Crystal record: Y2Sc5AlN8 (C222)

Y2Sc5AlN8 was derived from Y2Sc5InN8 (C222; itself made from YSc3N4 by substitution) by replacing In by Al.

VASP relaxed the cell in r2SCAN, with PBE PAW potentials (N, Al, Sc_sv, Y_sv), a 520 eV cutoff, Gaussian smearing of 0.02 eV. That geometry also served for the hybrid HSE06 (VASP). A copy was also relaxed with PBEsol (Quantum ESPRESSO).

Computing times, on virtual CPUs of a shared Intel Xeon server
Method | k-points | One run
r2SCAN (VASP) | 5×5×4 | not given
PBEsol (Quantum ESPRESSO) | 5×5×4 | 1.9 min on 8 CPUs
SCAN (VASP) | 5×5×4 | not given
HSE06 (VASP) | 3×3×2 | not given
One run is the wall time to compute the 16-atom cell from scratch, at fixed geometry with those k-points, plus any analysis of its bands, orbitals and charges, which differs between methods.

The crystal is orthorhombic (C222). Its primitive cell in POSCAR format:
Y2Sc5AlN8
1.0
3.2462 -4.5506 0
3.2462 4.5506 0
0 0 6.4965
N Sc Y Al
8 5 2 1
Direct
0.2514 0.7486 0
0.2539 0.2384 0.7442
0.7486 0.2514 0
0.7461 0.7616 0.7442
0.7584 0.2416 0.5
0.7616 0.7461 0.2558
0.2416 0.7584 0.5
0.2384 0.2539 0.2558
0.5 0.5 0
0.5 0 0.7479
0 0 0
0 0.5 0.2521
0.5 0.5 0.5
0 0.5 0.7474
0.5 0 0.2526
0 0 0.5

At 0 K, the machine-learned potential PET-OMat-S finds it unstable, with imaginary vibration at the zone centre (down to 76i cm⁻¹).

Property | Method and value
Band gap (eV) | r2SCAN gives 0.58, HSE06 gives 1.20, PBEsol gives 0.09
Formation energy (eV/atom) | r2SCAN gives −1.931, PBEsol gives −1.819
Volume per atom (Å³) | r2SCAN gives 12.00, PBEsol gives 11.72
Harmonic-mean electron mass (m_e) | r2SCAN gives 0.260

In r2SCAN the gap is direct; the valence edge is mainly N p; the conduction edge is mainly Sc d and Y d.